Relaxed structures: Mg17La2

One point defect at a time was put into Mg17La2: La vacancy (18-fold site); Mg-on-La antisite (18-fold site). The perfect cell has 38 atoms. Its lattice was held, and the atoms relaxed.

A neutral La vacancy (18-fold site) in Mg17La2 (P63/mmc), 38-atom cell, relaxed in PBE (VASP):
{"group": "P-6m2", "cell": {"a": 10.355, "c": 10.154}, "sites": [["La", "1a", 0, 0, 0], ["La", "1d", "1/3", "2/3", 0.5], ["La", "1e", "2/3", "1/3", 0], ["Mg", "2h", "1/3", "2/3", 0.149], ["Mg", "2i", "2/3", "1/3", 0.3509], ["Mg", "6l", 0.0379, 0.3676, 0], ["Mg", "6m", 0.3589, 0.0334, 0.5], ["Mg", "6n", 0.0058, 0.5029, 0.2538], ["Mg", "6n", 0.1588, 0.3176, 0.2687], ["Mg", "6n", 0.34, 0.17, 0.2209]]}

A neutral Mg-on-La antisite (18-fold site) in Mg17La2 (P63/mmc), 38-atom cell, relaxed in PBE (VASP):
{"group": "P3m1", "cell": {"a": 10.355, "c": 10.154}, "sites": [["La", "1a", 0, 0, 0.2401], ["La", "1b", "1/3", "2/3", 0.749], ["La", "1c", "2/3", "1/3", 0.2452], ["Mg", "1a", 0, 0, 0.8579], ["Mg", "1b", "1/3", "2/3", 0.0997], ["Mg", "1b", "1/3", "2/3", 0.3972], ["Mg", "1c", "2/3", "1/3", 0.5984], ["Mg", "1c", "2/3", "1/3", 0.895], ["Mg", "3d", 0.0003, 0.5001, 0.9941], ["Mg", "3d", 0.0066, 0.5033, 0.5045], ["Mg", "3d", 0.1581, 0.3161, 0.5152], ["Mg", "3d", 0.1649, 0.3298, 0.9824], ["Mg", "3d", 0.3311, 0.1656, 0.0246], ["Mg", "3d", 0.341, 0.1705, 0.4685], ["Mg", "6e", 0.0371, 0.3679, 0.2484], ["Mg", "6e", 0.3518, 0.0294, 0.7486]]}
